Relaxed structures: PbSiCSn

Hydrostatic pressure was applied to PbSiCSn. The atoms and the lattice relaxed at each pressure.

PbSiCSn (R3m), at 1.5 GPa, relaxed in rev-vdW-DF2 (VASP):
{"group": "R3m", "cell": {"a": 3.29, "c": 52.199}, "sites": [["C", "3a", 0, 0, 0.2372], ["C", "3a", 0, 0, 0.5101], ["Pb", "3a", 0, 0, 0.756], ["Pb", "3a", 0, 0, 0.9685], ["Si", "3a", 0, 0, 0.475], ["Si", "3a", 0, 0, 0.9147], ["Sn", "3a", 0, 0, 0.1943], ["Sn", "3a", 0, 0, 0.6942]]}

PbSiCSn (R3m), at 3 GPa, relaxed in rev-vdW-DF2 (VASP):
{"group": "R3m", "cell": {"a": 3.274, "c": 51.604}, "sites": [["C", "3a", 0, 0, 0.2376], ["C", "3a", 0, 0, 0.5098], ["Pb", "3a", 0, 0, 0.7559], ["Pb", "3a", 0, 0, 0.9692], ["Si", "3a", 0, 0, 0.4744], ["Si", "3a", 0, 0, 0.9151], ["Sn", "3a", 0, 0, 0.1943], ["Sn", "3a", 0, 0, 0.6938]]}

PbSiCSn (R3m), at 4.5 GPa, relaxed in rev-vdW-DF2 (VASP):
{"group": "R3m", "cell": {"a": 3.257, "c": 51.177}, "sites": [["C", "3a", 0, 0, 0.2378], ["C", "3a", 0, 0, 0.5096], ["Pb", "3a", 0, 0, 0.7557], ["Pb", "3a", 0, 0, 0.9695], ["Si", "3a", 0, 0, 0.474], ["Si", "3a", 0, 0, 0.9153], ["Sn", "3a", 0, 0, 0.1943], ["Sn", "3a", 0, 0, 0.6938]]}
